Relaxed structures: ZrTaS2Te2

In ZrTaS2Te2, one Ta atom in 4 was replaced by V or Nb. All runs used one cell of 24 atoms, in which the atoms and the lattice relaxed.

ZrTaS2Te2 (P3m1), relaxed in r2SCAN+rVV10:
{"group": "P3m1", "cell": {"a": 3.667, "c": 12.807}, "sites": [["S", "1b", "1/3", "2/3", 0.3764], ["S", "1b", "1/3", "2/3", 0.8825], ["Ta", "1a", 0, 0, 0.9863], ["Te", "1c", "2/3", "1/3", 0.131], ["Te", "1c", "2/3", "1/3", 0.6387], ["Zr", "1a", 0, 0, 0.4851]]}

ZrTaS2Te2 (P3m1), relaxed in HSE06+D3(BJ):
{"group": "P3m1", "cell": {"a": 3.563, "c": 12.27}, "sites": [["S", "1b", "1/3", "2/3", 0.125], ["S", "1b", "1/3", "2/3", 0.6323], ["Ta", "1a", 0, 0, 0.0131], ["Te", "1c", "2/3", "1/3", 0.3537], ["Te", "1c", "2/3", "1/3", 0.8607], ["Zr", "1a", 0, 0, 0.5152]]}

V substituting for Ta in ZrTaS2Te2 (P3m1), 1 in 4, spin-polarized, relaxed in r2SCAN+D3(BJ):
{"group": "P3m1", "cell": {"a": 7.378, "c": 12.704}, "sites": [["S", "1c", "2/3", "1/3", 0.1149], ["S", "1c", "2/3", "1/3", 0.6223], ["S", "3d", 0.1665, 0.3331, 0.6222], ["S", "3d", 0.1686, 0.3372, 0.1157], ["Ta", "3d", 0.0059, 0.503, 0.0159], ["Te", "1b", "1/3", "2/3", 0.361], ["Te", "1b", "1/3", "2/3", 0.8679], ["Te", "3d", 0.3318, 0.1659, 0.8723], ["Te", "3d", 0.3334, 0.1667, 0.3606], ["V", "1a", 0, 0, 0.016], ["Zr", "1a", 0, 0, 0.5142], ["Zr", "3d", 0.5, 0, 0.5145]]}

V substituting for Ta in ZrTaS2Te2 (P3m1), 1 in 4, spin-polarized, relaxed in rVV10:
{"group": "P3m1", "cell": {"a": 7.428, "c": 12.774}, "sites": [["S", "1c", "2/3", "1/3", 0.1167], ["S", "1c", "2/3", "1/3", 0.6249], ["S", "3d", 0.1655, 0.331, 0.1165], ["S", "3d", 0.1666, 0.3333, 0.6248], ["Ta", "3d", 0.0084, 0.5042, 0.0164], ["Te", "1b", "1/3", "2/3", 0.3588], ["Te", "1b", "1/3", "2/3", 0.8649], ["Te", "3d", 0.3311, 0.1656, 0.87], ["Te", "3d", 0.3333, 0.1666, 0.3586], ["V", "1a", 0, 0, 0.0138], ["Zr", "1a", 0, 0, 0.5155], ["Zr", "3d", 0.5001, 0.0001, 0.5155]]}

V substituting for Ta in ZrTaS2Te2 (P3m1), 1 in 4, spin-polarized, relaxed in r2SCAN+rVV10:
{"group": "P3m1", "cell": {"a": 7.386, "c": 12.746}, "sites": [["S", "1c", "2/3", "1/3", 0.1145], ["S", "1c", "2/3", "1/3", 0.622], ["S", "3d", 0.1666, 0.3331, 0.622], ["S", "3d", 0.1686, 0.3373, 0.1155], ["Ta", "3d", 0.0061, 0.503, 0.0159], ["Te", "1b", "1/3", "2/3", 0.3613], ["Te", "1b", "1/3", "2/3", 0.8683], ["Te", "3d", 0.3319, 0.1659, 0.8727], ["Te", "3d", 0.3334, 0.1667, 0.3609], ["V", "1a", 0, 0, 0.0159], ["Zr", "1a", 0, 0, 0.5141], ["Zr", "3d", 0.5, 0, 0.5144]]}

V substituting for Ta in ZrTaS2Te2 (P3m1), 1 in 4, spin-polarized, relaxed in HSE06+D3(BJ):
{"group": "P3m1", "cell": {"a": 7.231, "c": 12.158}, "sites": [["S", "1c", "2/3", "1/3", 0.1217], ["S", "1c", "2/3", "1/3", 0.6293], ["S", "3d", 0.1664, 0.3328, 0.6289], ["S", "3d", 0.1696, 0.3392, 0.1229], ["Ta", "3d", 0.0048, 0.5024, 0.0152], ["Te", "1b", "1/3", "2/3", 0.3546], ["Te", "1b", "1/3", "2/3", 0.8607], ["Te", "3d", 0.3306, 0.1653, 0.8655], ["Te", "3d", 0.3336, 0.1668, 0.3537], ["V", "1a", 0, 0, 0.0184], ["Zr", "1a", 0, 0, 0.5135], ["Zr", "3d", 0.5, 0.0001, 0.5143]]}

Nb substituting for Ta in ZrTaS2Te2 (P3m1), 1 in 4, relaxed in r2SCAN+D3(BJ):
{"group": "P3m1", "cell": {"a": 7.329, "c": 12.762}, "sites": [["Nb", "1a", 0, 0, 0.0138], ["S", "1c", "2/3", "1/3", 0.1173], ["S", "1c", "2/3", "1/3", 0.6234], ["S", "3d", 0.1666, 0.3333, 0.6235], ["S", "3d", 0.1695, 0.3389, 0.1187], ["Ta", "3d", 0.002, 0.501, 0.0142], ["Te", "1b", "1/3", "2/3", 0.3609], ["Te", "1b", "1/3", "2/3", 0.8681], ["Te", "3d", 0.3334, 0.1667, 0.3608], ["Te", "3d", 0.334, 0.167, 0.8687], ["Zr", "1a", 0, 0, 0.5146], ["Zr", "3d", 0, 0.5, 0.5147]]}

Nb substituting for Ta in ZrTaS2Te2 (P3m1), 1 in 4, relaxed in rVV10:
{"group": "P3m1", "cell": {"a": 7.392, "c": 12.849}, "sites": [["Nb", "1a", 0, 0, 0.0135], ["S", "1c", "2/3", "1/3", 0.1182], ["S", "1c", "2/3", "1/3", 0.6253], ["S", "3d", 0.1666, 0.3333, 0.6255], ["S", "3d", 0.169, 0.3379, 0.1201], ["Ta", "3d", 0.0032, 0.5016, 0.0146], ["Te", "1b", "1/3", "2/3", 0.359], ["Te", "1b", "1/3", "2/3", 0.8654], ["Te", "3d", 0.3334, 0.1667, 0.3589], ["Te", "3d", 0.3344, 0.1672, 0.8663], ["Zr", "1a", 0, 0, 0.5156], ["Zr", "3d", 0, 0.5, 0.5156]]}

Nb substituting for Ta in ZrTaS2Te2 (P3m1), 1 in 4, relaxed in r2SCAN+rVV10:
{"group": "P3m1", "cell": {"a": 7.337, "c": 12.807}, "sites": [["Nb", "1a", 0, 0, 0.0138], ["S", "1c", "2/3", "1/3", 0.117], ["S", "1c", "2/3", "1/3", 0.6231], ["S", "3d", 0.1666, 0.3333, 0.6232], ["S", "3d", 0.1695, 0.339, 0.1184], ["Ta", "3d", 0.0021, 0.501, 0.0142], ["Te", "1b", "1/3", "2/3", 0.3612], ["Te", "1b", "1/3", "2/3", 0.8685], ["Te", "3d", 0.3334, 0.1667, 0.3611], ["Te", "3d", 0.334, 0.167, 0.8691], ["Zr", "1a", 0, 0, 0.5145], ["Zr", "3d", 0, 0.5, 0.5146]]}

Nb substituting for Ta in ZrTaS2Te2 (P3m1), 1 in 4, relaxed in HSE06+D3(BJ):
{"group": "P3m1", "cell": {"a": 7.12, "c": 12.26}, "sites": [["Nb", "1a", 0, 0, 0.0132], ["S", "1c", "2/3", "1/3", 0.1247], ["S", "1c", "2/3", "1/3", 0.6319], ["S", "3d", 0.1666, 0.3332, 0.6321], ["S", "3d", 0.1685, 0.3371, 0.1259], ["Ta", "3d", 0.0023, 0.5011, 0.0139], ["Te", "1b", "1/3", "2/3", 0.353], ["Te", "1b", "1/3", "2/3", 0.8603], ["Te", "3d", 0.3333, 0.1667, 0.3528], ["Te", "3d", 0.3335, 0.1668, 0.8611], ["Zr", "1a", 0, 0, 0.5148], ["Zr", "3d", 0.5, 0, 0.5149]]}
